Relaxed structures: GaAs

One point defect at a time was put into GaAs: As vacancy; F interstitial. The perfect cell has 36 atoms. Its lattice was held, and the atoms relaxed.

GaAs (P63mc), relaxed in PBEsol (GPAW):
{"group": "P6_3mc", "cell": {"a": 4.011, "c": 6.609}, "sites": [["As", "2b", "1/3", "2/3", 0.626], ["Ga", "2b", "1/3", "2/3", 0]]}

A neutral As vacancy in GaAs (P63mc), 36-atom cell, relaxed in PBEsol (GPAW):
{"group": "R3m", "cell": {"a": 12.032, "c": 19.828}, "sites": [["As", "3a", 0, 0, 0.3499], ["As", "3a", 0, 0, 0.6819], ["As", "9b", 0.2179, 0.109, 0.1776], ["As", "9b", 0.2191, 0.4383, 0.515], ["As", "9b", 0.2221, 0.1111, 0.5147], ["As", "18c", 0.0077, 0.3398, 0.6816], ["Ga", "3a", 0, 0, 0.226], ["Ga", "3a", 0, 0, 0.5571], ["Ga", "3a", 0, 0, 0.8716], ["Ga", "9b", 0.1867, 0.0934, 0.0514], ["Ga", "9b", 0.2215, 0.443, 0.3891], ["Ga", "9b", 0.2215, 0.443, 0.056], ["Ga", "18c", 0.0003, 0.3285, 0.2238]]}

A neutral F interstitial in GaAs (P63mc), 36-atom cell, relaxed in PBEsol (GPAW):
{"group": "R3m", "cell": {"a": 12.032, "c": 19.828}, "sites": [["As", "9b", 0.1031, 0.5516, 0.9598], ["As", "9b", 0.1048, 0.5524, 0.2888], ["As", "9b", 0.1097, 0.5549, 0.6254], ["As", "9b", 0.2209, 0.4418, 0.4593], ["As", "9b", 0.2218, 0.4436, 0.1238], ["As", "9b", 0.222, 0.4441, 0.7921], ["F", "3a", 0, 0, 0.7099], ["Ga", "9b", 0.1102, 0.2205, 0.8342], ["Ga", "9b", 0.1106, 0.2212, 0.4991], ["Ga", "9b", 0.111, 0.222, 0.169], ["Ga", "9b", 0.2038, 0.1019, 0.6698], ["Ga", "9b", 0.2183, 0.1091, 0.3324], ["Ga", "9b", 0.2199, 0.11, 0.0008]]}
